Tetragonal CsK2AsO4 from first principles

The starting structure is a calculated one, made by putting other elements into a structure from the Materials Project or the Crystallography Open Database and relaxing it with the learned potential PET-OMat.

Structure relaxed by HSE06 in our DFT code. Relaxed separately: r2SCAN (our DFT code) and the machine-learned potential SevenNet-l3i5.

Computing times, on virtual CPUs of a shared Intel Xeon server
Method | k-points | One run
HSE06 (our DFT code) | 6×6×6 | 87 s on 4 CPUs
HSE06 (VASP) | 3×3×3 | not given
r2SCAN (our DFT code) | 6×6×6 | 77 s on 1 CPU
r2SCAN+D3(BJ) (our DFT code) | 6×6×6 | 41 s on 1 CPU
HSE03 (our DFT code) | 3×3×3 | 74 s on 1 CPU
SevenNet-l3i5 | n/a | under 1 s on 1 CPU
One run is the wall time to compute the 8-atom cell from scratch, at fixed geometry with those k-points, plus any analysis of its bands, orbitals and charges, which differs between methods. Semilocal runs correct the energies, forces and stresses of HSE06 (VASP) and HSE03 (our DFT code) for a coarse k-mesh, and a single run's time leaves them out.

data_CsK2AsO4
_symmetry_space_group_name_H-M 'I-42m'
_symmetry_Int_Tables_number 121
_cell_length_a 6.394
_cell_length_b 6.394
_cell_length_c 8.033
_cell_angle_alpha 90
_cell_angle_beta 90
_cell_angle_gamma 90
loop_
_atom_site_label
_atom_site_fract_x
_atom_site_fract_y
_atom_site_fract_z
O1 0.1545 0.1545 0.3802
K1 0 0.5 0.25
As1 0 0 0.5
Cs1 0 0 0

Property | Method and value
Band gap (eV) | HSE06 gives 5.24, r2SCAN gives 4.27
Formation energy (eV/atom) | HSE06 gives −1.727, r2SCAN gives −1.853, SevenNet-l3i5 gives −1.695
Volume per atom (Å³) | HSE06 gives 20.52, r2SCAN gives 20.13, SevenNet-l3i5 gives 21.26
Bulk modulus (GPa) | SevenNet-l3i5 gives 31
Harmonic-mean electron mass (m_e) | r2SCAN gives 0.440
Shear modulus (GPa) | SevenNet-l3i5 gives 10

In HSE06 the gap is direct; the valence edge is mainly O p.

At 0 K, PBEsol in our DFT code finds no imaginary vibration at the zone centre, though SevenNet-l3i5 finds it unstable, with imaginary vibration in a supercell of 64 atoms (down to 29i cm⁻¹).